Orthorhombic Pb2GeCdTe4 from first principles

This crystal was derived from Pb2SnHgTe4 (Cmmm; itself made from PbTe by substitution) by replacing Sn by Ge, then replacing Hg by Cd.

Method
We optimised the atoms and lattice with plane-wave r2SCAN in VASP, keeping the symmetry. For comparison we relaxed it with PBEsol (VASP) and the machine-learned potential PET-OMat-S.

Computing times, on virtual CPUs of a shared Intel Xeon server
Method | k-points | One run
r2SCAN (VASP) | 5×5×8 | not given
r2SCAN (GPAW) | 5×5×8 | 3.7 min on 8 CPUs
PBEsol (VASP) | 5×5×8 | not given
HSE06 (VASP) | 6×6×8 | not given
PET-OMat-S | n/a | 1 s on 1 CPU
One run is the wall time to compute the 8-atom cell from scratch, at fixed geometry with those k-points, plus any analysis of its bands, orbitals and charges, which differs between methods. HSE06 (VASP) takes its exact exchange from every second k-point along each axis.

A machine-learned potential finds that this structure, once disturbed, distorts and gains at least 33 meV per atom.

Structure
Orthorhombic, Cmmm (No. 65), with a = 8.898 Å, b = 12.606 Å, c = 4.477 Å
Ge 2c (0, 1/2, 1/2)
Te 4g (0.254, 0, 0), 4j (0, 0.2513, 1/2)
Cd 2d (0, 0, 1/2)
Pb 4e (1/4, 1/4, 0)

Cd has 6 Te at 3.17 to 3.18 Å; Ge has 6 Te at 3.13 to 3.14 Å.

Stability
At 0 K, PET-OMat-S finds it unstable, with imaginary vibration at the zone centre (down to 64i cm⁻¹).

Properties
Property | Method and value
Formation energy (eV/atom) | r2SCAN gives −0.297, PBEsol gives −0.218, PET-OMat-S gives −0.253
Volume per atom (Å³) | r2SCAN gives 31.38, PBEsol gives 30.12, PET-OMat-S gives 32.01
Bulk modulus (GPa) | PET-OMat-S gives 41

It has no band gap in r2SCAN. It has none in HSE06 either.